Relaxed structures: RbKO6

In RbKO6, every K atom was replaced by Li, Na or Cs. Each began in the structure of RbKO6, and the atoms and the lattice relaxed within its symmetry.

RbKO6 (C2/m), relaxed in PBEsol (VASP):
{"group": "C2/m", "cell": {"a": 7.516, "b": 5.464, "c": 6.582, "beta": 92.3}, "sites": [["K", "2d", 0, 0.5, 0.5], ["O", "4i", 0.071, 0.5, 0.943], ["O", "4i", 0.1369, 0, 0.4078], ["O", "4i", 0.1381, 0, 0.6032], ["Rb", "2a", 0, 0, 0]]}

RbLiO6 (C2/m), unstable to distortion according to a learned potential, relaxed in PBEsol (VASP):
{"group": "C2/m", "cell": {"a": 6.21, "b": 5.457, "c": 6.538, "beta": 95.01}, "sites": [["Li", "2d", 0, 0.5, 0.5], ["O", "4i", 0.0513, 0.5, 0.9152], ["O", "4i", 0.1671, 0, 0.411], ["O", "4i", 0.1746, 0, 0.609], ["Rb", "2a", 0, 0, 0]]}

RbNaO6 (C2/m), unstable to distortion according to a learned potential, relaxed in PBEsol (VASP):
{"group": "C2/m", "cell": {"a": 6.838, "b": 5.405, "c": 6.541, "beta": 94.78}, "sites": [["Na", "2d", 0, 0.5, 0.5], ["O", "4i", 0.0603, 0.5, 0.9253], ["O", "4i", 0.1472, 0, 0.4083], ["O", "4i", 0.1559, 0, 0.6057], ["Rb", "2a", 0, 0, 0]]}

RbCsO6 (Cmmm), relaxed in PBEsol (VASP):
{"group": "Cmmm", "cell": {"a": 5.771, "b": 8.302, "c": 6.465}, "sites": [["Cs", "2c", 0, 0.5, 0.5], ["O", "4i", 0, 0.4202, 0], ["O", "8n", 0, 0.1251, 0.4007], ["Rb", "2a", 0, 0, 0]]}
